Crystal record: AgCa2Br5 (C2/c)

AgCa2Br5 was modelled from AgPb2Br5 (C2/c) by replacing Pb by Ca.

Structure relaxed by r2SCAN in our DFT code. Also run on that structure: the hybrid HSE06 (our DFT code). Relaxed separately: PBEsol (our DFT code).

Computing times, on virtual CPUs of a shared AMD EPYC server
Method | k-points | One run
r2SCAN (our DFT code) | 4×4×3 | 82 s on 1 CPU
PBEsol (our DFT code) | 4×4×3 | 51 s on 1 CPU
r2SCAN+rVV10+SOC (our DFT code) | 4×4×3 | 93 s on 6 CPUs
MGGAC (VASP) | 4×4×3 | not given
HSE06 (our DFT code) | 2×2×2 | 66 s on 1 CPU
M06-SX (VASP) | 2×2×2 | not given
One run is the wall time to compute the 16-atom cell from scratch, at fixed geometry with those k-points, plus any analysis of its bands, orbitals and charges, which differs between methods.

A machine-learned potential finds that this structure, once disturbed, distorts and gains at least 13 meV per atom. The formation energy's elemental references include the Br2 molecule.

Property | Method and value
Band gap (eV) | r2SCAN gives 2.76, HSE06 gives 3.45, PBEsol gives 2.05
Formation energy (eV/atom) | r2SCAN gives −1.917, PBEsol gives −1.712
Volume per atom (Å³) | r2SCAN gives 27.92, PBEsol gives 26.59
Bulk modulus (GPa) | PBEsol gives 35

In r2SCAN the gap is nearly direct; the valence edge is mainly Br p and Ag d.

At 0 K, r2SCAN finds it unstable, with imaginary vibration at the zone centre (down to 32i cm⁻¹).

The crystal is monoclinic (C2/c). Its primitive cell in fractional coordinates:
a, b, c = 8.967, 8.967, 7.674 Å; α, β, γ = 93.66°, 93.66°, 46.52°
Br 0.939 0.061 0.25
Br 0.061 0.939 0.75
Br 0.6952 0.4801 0.9143
Br 0.3048 0.5199 0.0857
Br 0.5199 0.3048 0.5857
Br 0.4801 0.6952 0.4143
Br 0.13 0.3021 0.3274
Br 0.87 0.6979 0.6726
Br 0.6979 0.87 0.1726
Br 0.3021 0.13 0.8274
Ag 0 0.5 0
Ag 0.5 0 0.5
Ca 0.8686 0.3312 0.5686
Ca 0.1314 0.6688 0.4314
Ca 0.6688 0.1314 0.9314
Ca 0.3312 0.8686 0.0686